CsGdGeSe4 (P212121)

The starting structure is that of CsTbSiS4 (P212121), with Tb replaced by Gd, S replaced by Se, and Si replaced by Ge.

VASP relaxed the atoms and the lattice in PBE+U, with PBE PAW potentials (Ge_d, Se, Cs_sv, Gd), a 520 eV cutoff, Gaussian smearing of 0.05 eV, U = 6 eV on Gd f and 3×3×1 k-points along the computed cell's own vectors. The spins are collinear and spin–orbit coupling is left out, so no moment has an orbital part. An atom's moment is the part within a sphere round it, so the atoms' moments needn't add up to the cell's. In a test, a search of spin orders like the one below ended with antiparallel spins for three in four known antiferromagnets, and with parallel ones for seven in eight ferromagnets.

Computing times, on virtual CPUs of a shared Intel Xeon server
Method | k-points | Work | Runs | Total CPU time
PBE+U (VASP) | 3×3×1 | 1 cell of 28 atoms, relaxed | 4 | 9 h
A total includes any relaxation, mostly from another method's geometry, and further runs for band edges, spin states, other properties or references, whose cells and meshes can differ.

The PBE+U formation energy is against the pure elements, each relaxed by the same method. It includes the fitted corrections of Wang et al. (2021) that the Materials Project uses: −0.472 eV for each Se. In a test on known compounds, such values lay typically 0.05 eV per atom from measured enthalpies, and over 0.18 in one case of ten. It doesn't show whether the crystal is stable against other compounds.

Net spin moment of the 28-atom cell: PBE+U gives 28.00 μB
Formation energy: PBE+U gives −1.425 eV/atom
Volume: PBE+U gives 32.98 Å³ per atom

In PBE+U the state given has parallel spins, and a gap at the computed k-points. Its spins started with sizes of 7 μB on Gd. The crystal was first relaxed from a start with parallel spins, and two other patterns of signs were then tried at that geometry. The first state is the one given. The nearest other had antiparallel spins that cancel, and lay within 1 meV per atom of Gd of it, above or below. So small a difference leaves the true order open. The relaxation kept the symmetry of the atoms and their starting spins. Any distortions of under 0.02 Å were then averaged out.

The crystal is orthorhombic (P212121). Its 28-atom cell in fractional coordinates:
a, b, c = 6.847, 7.172, 18.804 Å; α, β, γ = 90°, 90°, 90°
Ge 0.7899 0.517 0.1681
Ge 0.7101 0.483 0.6681
Ge 0.2899 0.983 0.8319
Ge 0.2101 0.017 0.3319
Se 0.0649 0.5119 0.0925
Se 0.4351 0.4881 0.5925
Se 0.5649 0.9881 0.9075
Se 0.9351 0.0119 0.4075
Se 0.5945 0.4068 0.7837
Se 0.9055 0.5932 0.2837
Se 0.0945 0.0932 0.2163
Se 0.4055 0.9068 0.7163
Se 0.5535 0.7561 0.1467
Se 0.9465 0.2439 0.6467
Se 0.0535 0.7439 0.8533
Se 0.4465 0.2561 0.3533
Se 0.5943 0.2427 0.1553
Se 0.9057 0.7573 0.6553
Se 0.0943 0.2573 0.8447
Se 0.4057 0.7427 0.3447
Cs 0.4835 0.4961 0.9684
Cs 0.0165 0.5039 0.4684
Cs 0.9835 0.0039 0.0316
Cs 0.5165 0.9961 0.5316
Gd 0.2927 0.4808 0.2272
Gd 0.2073 0.5192 0.7272
Gd 0.7927 0.0192 0.7728
Gd 0.7073 0.9808 0.2728

Spin moments in μB, in the same order of atoms:
PBE+U: 0.00 0.00 0.00 0.00 −0.01 −0.01 −0.01 −0.01 −0.02 −0.02 −0.02 −0.02 −0.02 −0.02 −0.02 −0.02 −0.02 −0.02 −0.02 −0.02 0.00 0.00 0.00 0.00 6.88 6.88 6.88 6.88